Relaxed structures: TiZn

In TiZn, every Zn atom was replaced by Ni, Pd or Au. Each began in the structure of TiZn, and the atoms and the lattice relaxed within its symmetry.

TiZn (Pm-3m), relaxed in PW91 (SIESTA):
{"group": "Pm-3m", "cell": {"a": 3.127}, "sites": [["Ti", "1b", 0.5, 0.5, 0.5], ["Zn", "1a", 0, 0, 0]]}

TiAu (Pm-3m), held on the lattice of TiZn, spin-polarized, relaxed in PBE (VASP):
{"group": "Pm-3m", "cell": {"a": 3.145}, "sites": [["Au", "1a", 0, 0, 0], ["Ti", "1b", 0.5, 0.5, 0.5]]}

TiAu (Pm-3m), held on the lattice of TiZn, spin-polarized, relaxed in r2SCAN (VASP):
{"group": "Pm-3m", "cell": {"a": 3.125}, "sites": [["Au", "1a", 0, 0, 0], ["Ti", "1b", 0.5, 0.5, 0.5]]}

TiAu (Pm-3m), held on the lattice of TiZn, spin-polarized, relaxed in PW91 (SIESTA):
{"group": "Pm-3m", "cell": {"a": 3.127}, "sites": [["Au", "1a", 0, 0, 0], ["Ti", "1b", 0.5, 0.5, 0.5]]}
